Relaxed structures: MgPb3S3Se

In MgPb3S3Se, every Mg atom was replaced by Zn or Cd. Each began in the structure of MgPb3S3Se, and the atoms and the lattice relaxed within its symmetry.

MgPb3S3Se (R3m), relaxed in optB86b-vdW (VASP):
{"group": "R3m", "cell": {"a": 4.092, "c": 40.959}, "sites": [["Mg", "3a", 0, 0, 0.1258], ["Pb", "3a", 0, 0, 0.3818], ["Pb", "3a", 0, 0, 0.6225], ["Pb", "3a", 0, 0, 0.8698], ["S", "3a", 0, 0, 0.2462], ["S", "3a", 0, 0, 0.492], ["S", "3a", 0, 0, 0.7597], ["Se", "3a", 0, 0, 0.0023]]}

MgPb3S3Se (R3m), relaxed in BEEF-vdW (VASP):
{"group": "R3m", "cell": {"a": 4.156, "c": 41.632}, "sites": [["Mg", "3a", 0, 0, 0.1258], ["Pb", "3a", 0, 0, 0.3819], ["Pb", "3a", 0, 0, 0.6225], ["Pb", "3a", 0, 0, 0.8697], ["S", "3a", 0, 0, 0.2461], ["S", "3a", 0, 0, 0.4918], ["S", "3a", 0, 0, 0.7598], ["Se", "3a", 0, 0, 0.0023]]}

MgPb3S3Se (R3m), relaxed in r2SCAN+rVV10+SOC (our DFT code):
{"group": "R3m", "cell": {"a": 4.078, "c": 40.936}, "sites": [["Mg", "3a", 0, 0, 0.1257], ["Pb", "3a", 0, 0, 0.3815], ["Pb", "3a", 0, 0, 0.6226], ["Pb", "3a", 0, 0, 0.87], ["S", "3a", 0, 0, 0.2463], ["S", "3a", 0, 0, 0.4921], ["S", "3a", 0, 0, 0.7595], ["Se", "3a", 0, 0, 0.0022]]}

ZnPb3S3Se (R3m), unstable to distortion according to a learned potential, relaxed in HSE06 (our DFT code):
{"group": "R3m", "cell": {"a": 4.085, "c": 40.598}, "sites": [["Pb", "3a", 0, 0, 0.1319], ["Pb", "3a", 0, 0, 0.3779], ["Pb", "3a", 0, 0, 0.6176], ["S", "3a", 0, 0, 0.2387], ["S", "3a", 0, 0, 0.5084], ["S", "3a", 0, 0, 0.7538], ["Se", "3a", 0, 0, 0.9966], ["Zn", "3a", 0, 0, 0.8752]]}

ZnPb3S3Se (R3m), unstable to distortion according to a learned potential, relaxed in optB86b-vdW (VASP):
{"group": "R3m", "cell": {"a": 4.071, "c": 40.503}, "sites": [["Pb", "3a", 0, 0, 0.1316], ["Pb", "3a", 0, 0, 0.3776], ["Pb", "3a", 0, 0, 0.6169], ["S", "3a", 0, 0, 0.2389], ["S", "3a", 0, 0, 0.5092], ["S", "3a", 0, 0, 0.7545], ["Se", "3a", 0, 0, 0.997], ["Zn", "3a", 0, 0, 0.8744]]}

ZnPb3S3Se (R3m), unstable to distortion according to a learned potential, relaxed in BEEF-vdW (VASP):
{"group": "R3m", "cell": {"a": 4.113, "c": 44.042}, "sites": [["Pb", "3a", 0, 0, 0.135], ["Pb", "3a", 0, 0, 0.3816], ["Pb", "3a", 0, 0, 0.6219], ["S", "3a", 0, 0, 0.2334], ["S", "3a", 0, 0, 0.5027], ["S", "3a", 0, 0, 0.7492], ["Se", "3a", 0, 0, 0.9933], ["Zn", "3a", 0, 0, 0.883]]}

ZnPb3S3Se (R3m), unstable to distortion according to a learned potential, relaxed in r2SCAN+rVV10+SOC (our DFT code):
{"group": "R3m", "cell": {"a": 4.013, "c": 42.839}, "sites": [["Pb", "3a", 0, 0, 0.1347], ["Pb", "3a", 0, 0, 0.3811], ["Pb", "3a", 0, 0, 0.6213], ["S", "3a", 0, 0, 0.2333], ["S", "3a", 0, 0, 0.5038], ["S", "3a", 0, 0, 0.75], ["Se", "3a", 0, 0, 0.9937], ["Zn", "3a", 0, 0, 0.8821]]}

CdPb3S3Se (R3m), relaxed in HSE06 (our DFT code):
{"group": "R3m", "cell": {"a": 4.162, "c": 40.832}, "sites": [["Cd", "3a", 0, 0, 0.1257], ["Pb", "3a", 0, 0, 0.3809], ["Pb", "3a", 0, 0, 0.6226], ["Pb", "3a", 0, 0, 0.8707], ["S", "3a", 0, 0, 0.2467], ["S", "3a", 0, 0, 0.4942], ["S", "3a", 0, 0, 0.7573], ["Se", "3a", 0, 0, 0.0018]]}

CdPb3S3Se (R3m), relaxed in optB86b-vdW (VASP):
{"group": "R3m", "cell": {"a": 4.154, "c": 40.689}, "sites": [["Cd", "3a", 0, 0, 0.8742], ["Pb", "3a", 0, 0, 0.1293], ["Pb", "3a", 0, 0, 0.3775], ["Pb", "3a", 0, 0, 0.619], ["S", "3a", 0, 0, 0.2426], ["S", "3a", 0, 0, 0.5058], ["S", "3a", 0, 0, 0.7534], ["Se", "3a", 0, 0, 0.9982]]}

CdPb3S3Se (R3m), relaxed in BEEF-vdW (VASP):
{"group": "R3m", "cell": {"a": 4.228, "c": 41.473}, "sites": [["Cd", "3a", 0, 0, 0.1257], ["Pb", "3a", 0, 0, 0.3808], ["Pb", "3a", 0, 0, 0.6225], ["Pb", "3a", 0, 0, 0.8708], ["S", "3a", 0, 0, 0.2467], ["S", "3a", 0, 0, 0.4945], ["S", "3a", 0, 0, 0.7572], ["Se", "3a", 0, 0, 0.0018]]}

CdPb3S3Se (R3m), relaxed in r2SCAN+rVV10+SOC (our DFT code):
{"group": "R3m", "cell": {"a": 4.133, "c": 40.67}, "sites": [["Cd", "3a", 0, 0, 0.8743], ["Pb", "3a", 0, 0, 0.1293], ["Pb", "3a", 0, 0, 0.3774], ["Pb", "3a", 0, 0, 0.6192], ["S", "3a", 0, 0, 0.2424], ["S", "3a", 0, 0, 0.506], ["S", "3a", 0, 0, 0.7533], ["Se", "3a", 0, 0, 0.9982]]}

CdPb3S3Se (R3m), held on the lattice of MgPb3S3Se, relaxed in HSE06 (our DFT code):
{"group": "R3m", "cell": {"a": 4.106, "c": 40.964}, "sites": [["Cd", "3a", 0, 0, 0.1257], ["Pb", "3a", 0, 0, 0.3809], ["Pb", "3a", 0, 0, 0.6227], ["Pb", "3a", 0, 0, 0.8707], ["S", "3a", 0, 0, 0.2467], ["S", "3a", 0, 0, 0.4942], ["S", "3a", 0, 0, 0.7573], ["Se", "3a", 0, 0, 0.0018]]}

CdPb3S3Se (R3m), held on the lattice of MgPb3S3Se, relaxed in optB86b-vdW (VASP):
{"group": "R3m", "cell": {"a": 4.092, "c": 40.954}, "sites": [["Cd", "3a", 0, 0, 0.1258], ["Pb", "3a", 0, 0, 0.381], ["Pb", "3a", 0, 0, 0.6225], ["Pb", "3a", 0, 0, 0.8707], ["S", "3a", 0, 0, 0.2466], ["S", "3a", 0, 0, 0.4942], ["S", "3a", 0, 0, 0.7574], ["Se", "3a", 0, 0, 0.0018]]}

CdPb3S3Se (R3m), held on the lattice of MgPb3S3Se, relaxed in BEEF-vdW (VASP):
{"group": "R3m", "cell": {"a": 4.156, "c": 41.632}, "sites": [["Cd", "3a", 0, 0, 0.8742], ["Pb", "3a", 0, 0, 0.1292], ["Pb", "3a", 0, 0, 0.3774], ["Pb", "3a", 0, 0, 0.6191], ["S", "3a", 0, 0, 0.2428], ["S", "3a", 0, 0, 0.5056], ["S", "3a", 0, 0, 0.7533], ["Se", "3a", 0, 0, 0.9982]]}

CdPb3S3Se (R3m), held on the lattice of MgPb3S3Se, relaxed in r2SCAN+rVV10+SOC (our DFT code):
{"group": "R3m", "cell": {"a": 4.078, "c": 40.936}, "sites": [["Cd", "3a", 0, 0, 0.8742], ["Pb", "3a", 0, 0, 0.1293], ["Pb", "3a", 0, 0, 0.3774], ["Pb", "3a", 0, 0, 0.6192], ["S", "3a", 0, 0, 0.2425], ["S", "3a", 0, 0, 0.506], ["S", "3a", 0, 0, 0.7533], ["Se", "3a", 0, 0, 0.9982]]}
